Relaxed structures: SbSBr

Biaxial strain was applied to SbSBr in the (001) plane. Positive strain is tensile. The atoms and the rest of the lattice relaxed, so that the only stress is the imposed one.

SbSBr (Pnma), +0.75% biaxial strain in the (001) plane, relaxed in PBE+D3(BJ) (VASP):
{"group": "Pnma", "cell": {"a": 8.242, "b": 3.959, "c": 9.651}, "sites": [["Br", "4c", 0.013, 0.25, 0.3261], ["S", "4c", 0.1634, 0.75, 0.0487], ["Sb", "4c", 0.1243, 0.25, 0.8661]]}

SbSBr (Pnma), +1.5% biaxial strain in the (001) plane, relaxed in PBE+D3(BJ) (VASP):
{"group": "Pnma", "cell": {"a": 8.303, "b": 3.989, "c": 9.583}, "sites": [["Br", "4c", 0.012, 0.25, 0.3271], ["S", "4c", 0.1622, 0.75, 0.0486], ["Sb", "4c", 0.1229, 0.25, 0.8654]]}

SbSBr (Pnma), +2.25% biaxial strain in the (001) plane, relaxed in PBE+D3(BJ) (VASP):
{"group": "Pnma", "cell": {"a": 8.365, "b": 4.018, "c": 9.517}, "sites": [["Br", "4c", 0.0109, 0.25, 0.3279], ["S", "4c", 0.161, 0.75, 0.0485], ["Sb", "4c", 0.1216, 0.25, 0.8648]]}

SbSBr (Pnma), +2.25% biaxial strain in the (001) plane, other dimensions held, relaxed in PBE+D3(BJ) (VASP):
{"group": "Pnma", "cell": {"a": 8.365, "b": 4.018, "c": 9.724}, "sites": [["Br", "4c", 0.0138, 0.25, 0.3231], ["S", "4c", 0.1621, 0.75, 0.0459], ["Sb", "4c", 0.1191, 0.25, 0.8661]]}
